Relaxed structures: ReTe2

In ReTe2, every Re atom was replaced by Zr or Ta. Each began in the structure of ReTe2, and the atoms and the lattice relaxed within its symmetry.

ReTe2 (Pnma), unstable to distortion according to a learned potential, relaxed in r2SCAN+D3(BJ):
{"group": "Pnma", "cell": {"a": 5.995, "b": 3.852, "c": 13.115}, "sites": [["Re", "4c", 0.1694, 0.25, 0.5089], ["Te", "4c", 0.094, 0.25, 0.9017], ["Te", "4c", 0.0995, 0.75, 0.6483]]}

ReTe2 (Pnma), unstable to distortion according to a learned potential, relaxed in PBE+D3(BJ):
{"group": "Pnma", "cell": {"a": 5.95, "b": 3.863, "c": 12.628}, "sites": [["Re", "4c", 0.1685, 0.25, 0.5095], ["Te", "4c", 0.0952, 0.25, 0.8985], ["Te", "4c", 0.102, 0.75, 0.6558]]}

ZrTe2 (Cmce), unstable to distortion according to a learned potential, relaxed in r2SCAN+D3(BJ):
{"group": "Cmce", "cell": {"a": 3.995, "b": 6.885, "c": 13.928}, "sites": [["Te", "8f", 0, 0.1662, 0.3729], ["Zr", "4a", 0, 0, 0]]}

ZrTe2 (Cmce), unstable to distortion according to a learned potential, relaxed in PBE+D3(BJ):
{"group": "Cmce", "cell": {"a": 3.892, "b": 6.732, "c": 13.551}, "sites": [["Te", "8f", 0, 0.1666, 0.3659], ["Zr", "4a", 0, 0, 0]]}

TaTe2 (Pnma), relaxed in r2SCAN+D3(BJ):
{"group": "Pnma", "cell": {"a": 6.678, "b": 3.554, "c": 13.442}, "sites": [["Ta", "4c", 0.1851, 0.25, 0.5045], ["Te", "4c", 0.0708, 0.25, 0.8947], ["Te", "4c", 0.0786, 0.75, 0.6541]]}

TaTe2 (Pnma), relaxed in PBE+D3(BJ):
{"group": "Pnma", "cell": {"a": 6.638, "b": 3.497, "c": 13.2}, "sites": [["Ta", "4c", 0.1838, 0.25, 0.505], ["Te", "4c", 0.0685, 0.25, 0.8919], ["Te", "4c", 0.0754, 0.75, 0.6599]]}

TaTe2 (Cmce), held on the lattice of ReTe2, relaxed in r2SCAN+D3(BJ):
{"group": "Cmce", "cell": {"a": 3.852, "b": 5.994, "c": 13.114}, "sites": [["Ta", "4a", 0, 0, 0], ["Te", "8f", 0, 0.1543, 0.3637]]}

TaTe2 (started in Cmce), held on the lattice of ReTe2, relaxed in PBE+D3(BJ):
{"group": "Pnma", "cell": {"a": 5.95, "b": 3.863, "c": 12.628}, "sites": [["Ta", "4c", 0.25, 0.25, 0.5], ["Te", "4c", 0.098, 0.25, 0.8582], ["Te", "4c", 0.098, 0.75, 0.6418]]}
